Relaxed structures: Li2Zn

In Li2Zn, every Zn atom was replaced by Ag or Pt. Each began in the structure of Li2Zn, and the atoms and the lattice relaxed within its symmetry.

Li2Zn (P6/mmm), relaxed in LDA (GPAW):
{"group": "P6/mmm", "cell": {"a": 4.389, "c": 2.508}, "sites": [["Li", "2d", "1/3", "2/3", 0.5], ["Zn", "1a", 0, 0, 0]]}

Li2Zn (P6/mmm), relaxed in r2SCAN (GPAW):
{"group": "P6/mmm", "cell": {"a": 4.525, "c": 2.564}, "sites": [["Li", "2d", "1/3", "2/3", 0.5], ["Zn", "1a", 0, 0, 0]]}

Li2Zn (P6/mmm), relaxed in WC (SIESTA):
{"group": "P6/mmm", "cell": {"a": 4.439, "c": 2.543}, "sites": [["Li", "2d", "1/3", "2/3", 0.5], ["Zn", "1a", 0, 0, 0]]}

Li2Ag (P6/mmm), relaxed in WC (SIESTA):
{"group": "P6/mmm", "cell": {"a": 4.416, "c": 2.783}, "sites": [["Ag", "1a", 0, 0, 0], ["Li", "2d", "1/3", "2/3", 0.5]]}

Li2Pt (P6/mmm), relaxed in PBEsol (VASP) (doubtful):
{"group": "P6/mmm", "cell": {"a": 4.17, "c": 2.63}, "sites": [["Li", "2d", "1/3", "2/3", 0.5], ["Pt", "1a", 0, 0, 0]]}

Li2Pt (P6/mmm), relaxed in LDA (GPAW):
{"group": "P6/mmm", "cell": {"a": 4.13, "c": 2.609}, "sites": [["Li", "2d", "1/3", "2/3", 0.5], ["Pt", "1a", 0, 0, 0]]}

Li2Pt (P6/mmm), relaxed in r2SCAN (GPAW):
{"group": "P6/mmm", "cell": {"a": 4.205, "c": 2.651}, "sites": [["Li", "2d", "1/3", "2/3", 0.5], ["Pt", "1a", 0, 0, 0]]}

Li2Pt (P6/mmm), relaxed in WC (SIESTA):
{"group": "P6/mmm", "cell": {"a": 4.189, "c": 2.641}, "sites": [["Li", "2d", "1/3", "2/3", 0.5], ["Pt", "1a", 0, 0, 0]]}

Li2Pt (P6/mmm), held on the lattice of Li2Zn, relaxed in PBEsol (VASP):
{"group": "P6/mmm", "cell": {"a": 4.472, "c": 2.553}, "sites": [["Li", "2d", "1/3", "2/3", 0.5], ["Pt", "1a", 0, 0, 0]]}

Li2Pt (P6/mmm), held on the lattice of Li2Zn, relaxed in WC (SIESTA):
{"group": "P6/mmm", "cell": {"a": 4.44, "c": 2.543}, "sites": [["Li", "2d", "1/3", "2/3", 0.5], ["Pt", "1a", 0, 0, 0]]}
